Crystal record: ZnSnGePAs (P1)

This crystal was derived from CdSnGePAs (P1) by replacing Cd by Zn.

Method
We optimised the atoms and lattice with plane-wave r2SCAN. For comparison we relaxed it with the hybrid HSE06, PBEsol and the machine-learned potential PET-MAD-S 1.6.

Computing times, on virtual CPUs of a shared AMD EPYC server
Method | k-points | One run
r2SCAN | 10×8×6 | 3.4 min on 1 CPU
PBEsol | 10×8×6 | 2 min on 1 CPU
r2SCAN+rVV10 | 10×8×6 | 2.3 min on 1 CPU
HSE06 | 8×7×5 | 1.8 min on 4 CPUs
PET-MAD-S 1.6 | n/a | under 1 s on 1 CPU
One run is the wall time to compute the 5-atom cell from scratch, at fixed geometry with those k-points, plus any analysis of its bands, orbitals and charges, which differs between methods.

The formation energy's elemental references include orthorhombic P. The density of states is a broadened average over interpolated bands, and can be 20% or more from the value at the Fermi level itself.

Structure
The crystal is triclinic (P1). Its primitive cell in JSON:
{"lattice_angstrom": [[3.9504, 0.0032, -0.0041], [-0.1183, 4.8094, -0.0035], [-0.0425, -2.392, 5.7807]], "species": ["P", "Ge", "As", "Zn", "Sn"], "fractional": [[0.7703, 0.5349, 0.7304], [0.2548, 0.2312, 0.7325], [0.2685, 0.8764, 0.3236], [0.0115, 0.9969, 0.9992], [0.7596, 0.5027, 0.309]]}

Properties
Property | r2SCAN | HSE06 | PBEsol | PET-MAD-S 1.6
Band gap (eV) | 0.23 | 0.39 | 0.00 | n/a
Formation energy (eV/atom) | −0.066 | −0.067 | −0.040 | −0.071
Volume per atom (Å³) | 21.96 | 22.01 | 21.46 | 21.94
Bulk modulus (GPa) | 64 | n/a | 65 | 61
Density of states at E_F (states/eV per atom) | n/a | n/a | 0.04 | n/a
Shear modulus (GPa) | 41 | n/a | 36 | 37
Debye temperature from elasticity (K) | 321 | n/a | 301 | 305
Highest phonon at Γ (cm⁻¹) | n/a | 337 | 335 | 334

Stability
At 0 K, PBEsol finds no imaginary vibration at the zone centre.